Relaxed structures: RbAgHfTe3

Films of RbAgHfTe3 with (010) faces were cut to different thicknesses. Each has the bulk's composition, and bare surfaces. The in-plane lattice was held at the bulk's, and all atoms relaxed.

RbAgHfTe3 (P21/m), relaxed in PBEsol (GPAW):
{"group": "P2_1/m", "cell": {"a": 9.023, "b": 4.165, "c": 10.782, "beta": 112.44}, "sites": [["Ag", "2e", 0.0761, 0.25, 0.6028], ["Hf", "2e", 0.3024, 0.75, 0.831], ["Rb", "2e", 0.2538, 0.25, 0.2822], ["Te", "2e", 0.0992, 0.25, 0.8644], ["Te", "2e", 0.2605, 0.75, 0.5604], ["Te", "2e", 0.4564, 0.75, 0.1263]]}

The (010) surface of RbAgHfTe3 (P21/m), 4.2 Å film, relaxed in PBEsol (GPAW):
12
Lattice="10.7785 0.007 0 -3.4507 8.3393 0 0 0 15.0835" pbc="T T F"
Te 8.38 5.007 5.77
Te 9.015 0.566 5.906
Ag 6.555 0.074 6.839
Rb 1.597 2.22 6.866
Te 1.893 5.959 7.086
Hf 8.043 2.693 7.219
Hf -0.716 5.654 7.864
Te 5.435 2.387 7.997
Rb 5.731 6.126 8.217
Ag 0.773 8.272 8.244
Te -1.687 7.78 9.178
Te -1.052 3.339 9.313

The (010) surface of RbAgHfTe3 (P21/m), 6.3 Å film, relaxed in PBEsol (GPAW):
18
Lattice="10.7785 0.007 0 -3.4507 8.3393 0 0 0 17.167" pbc="T T F"
Te 1.245 6.992 5.754
Rb 2.501 1.762 6.035
Te 7.825 4.368 6.168
Te 9.049 0.768 6.597
Ag 6.429 0.437 6.964
Hf -0.814 5.724 7.007
Te 5.233 2.343 8.583
Hf 8.149 2.491 8.583
Te 0.181 3.622 8.583
Rb 5.535 6.054 8.583
Te -1.96 7.736 8.583
Ag 0.87 7.844 8.583
Ag 6.429 0.437 10.203
Hf -0.814 5.724 10.16
Te 9.049 0.768 10.57
Te 7.825 4.368 10.999
Rb 2.501 1.762 11.132
Te 1.245 6.992 11.413

The (010) surface of RbAgHfTe3 (P21/m), 8.3 Å film, relaxed in PBEsol (GPAW):
24
Lattice="10.7785 0.007 0 -3.4507 8.3393 0 0 0 19.2504" pbc="T T F"
Te 1.078 6.837 5.856
Te 7.659 4.703 6.213
Te 8.806 0.785 6.279
Rb 1.87 1.514 6.296
Ag 6.193 0.464 6.762
Hf -0.917 5.76 7.35
Rb 4.786 6.004 7.996
Hf 7.959 2.574 8.151
Te 5.133 2.246 8.538
Ag 1.003 7.733 8.724
Te -0.048 3.678 8.812
Te -1.733 7.666 9.125
Te 9.061 0.68 10.125
Te 7.376 4.668 10.438
Ag 6.325 0.613 10.526
Te 2.195 6.1 10.712
Hf -0.631 5.773 11.099
Rb 2.542 2.342 11.255
Hf 8.245 2.586 11.9
Ag 1.135 7.882 12.489
Te -0.332 3.644 13.038
Rb 5.458 6.832 12.954
Te -1.478 7.561 12.971
Te 6.25 1.51 13.395
